Relaxed structures: RuCoPd2Si8

Biaxial strain was applied to RuCoPd2Si8 in the (001) plane. Positive strain is tensile. The atoms and the rest of the lattice relaxed, so that the only stress is the imposed one.

RuCoPd2Si8 (P4mm), -3% biaxial strain in the (001) plane, relaxed in PBEsol (Quantum ESPRESSO):
{"group": "P4mm", "cell": {"a": 3.732, "c": 12.402}, "sites": [["Co", "1a", 0, 0, 0.9998], ["Pd", "1a", 0, 0, 0.4969], ["Pd", "1b", 0.5, 0.5, 0.7635], ["Ru", "1b", 0.5, 0.5, 0.2405], ["Si", "2c", 0, 0.5, 0.112], ["Si", "2c", 0, 0.5, 0.3618], ["Si", "2c", 0, 0.5, 0.6294], ["Si", "2c", 0, 0.5, 0.8965]]}

RuCoPd2Si8 (P4mm), -1.5% biaxial strain in the (001) plane, relaxed in PBEsol (Quantum ESPRESSO):
{"group": "P4mm", "cell": {"a": 3.789, "c": 12.137}, "sites": [["Co", "1a", 0, 0, 0.9995], ["Pd", "1a", 0, 0, 0.4976], ["Pd", "1b", 0.5, 0.5, 0.7625], ["Ru", "1b", 0.5, 0.5, 0.2411], ["Si", "2c", 0, 0.5, 0.1127], ["Si", "2c", 0, 0.5, 0.362], ["Si", "2c", 0, 0.5, 0.6292], ["Si", "2c", 0, 0.5, 0.8957]]}

RuCoPd2Si8 (P4mm), +1.5% biaxial strain in the (001) plane, relaxed in PBEsol (Quantum ESPRESSO):
{"group": "P4mm", "cell": {"a": 3.905, "c": 11.607}, "sites": [["Co", "1a", 0, 0, 0.9982], ["Pd", "1a", 0, 0, 0.4995], ["Pd", "1b", 0.5, 0.5, 0.7607], ["Ru", "1b", 0.5, 0.5, 0.2423], ["Si", "2c", 0, 0.5, 0.1142], ["Si", "2c", 0, 0.5, 0.3629], ["Si", "2c", 0, 0.5, 0.6287], ["Si", "2c", 0, 0.5, 0.8938]]}

RuCoPd2Si8 (P4mm), +3% biaxial strain in the (001) plane, relaxed in PBEsol (Quantum ESPRESSO):
{"group": "P4mm", "cell": {"a": 3.962, "c": 11.327}, "sites": [["Co", "1a", 0, 0, 0.9974], ["Pd", "1a", 0, 0, 0.5004], ["Pd", "1b", 0.5, 0.5, 0.7599], ["Ru", "1b", 0.5, 0.5, 0.2428], ["Si", "2c", 0, 0.5, 0.1154], ["Si", "2c", 0, 0.5, 0.3636], ["Si", "2c", 0, 0.5, 0.6283], ["Si", "2c", 0, 0.5, 0.8925]]}

RuCoPd2Si8 (P4mm), +3% biaxial strain in the (001) plane, other dimensions held, relaxed in PBEsol (Quantum ESPRESSO):
{"group": "P4mm", "cell": {"a": 3.962, "c": 11.862}, "sites": [["Co", "1a", 0, 0, 0.9986], ["Pd", "1a", 0, 0, 0.4986], ["Pd", "1b", 0.5, 0.5, 0.7618], ["Ru", "1b", 0.5, 0.5, 0.2418], ["Si", "2c", 0, 0.5, 0.1146], ["Si", "2c", 0, 0.5, 0.3611], ["Si", "2c", 0, 0.5, 0.6286], ["Si", "2c", 0, 0.5, 0.8953]]}
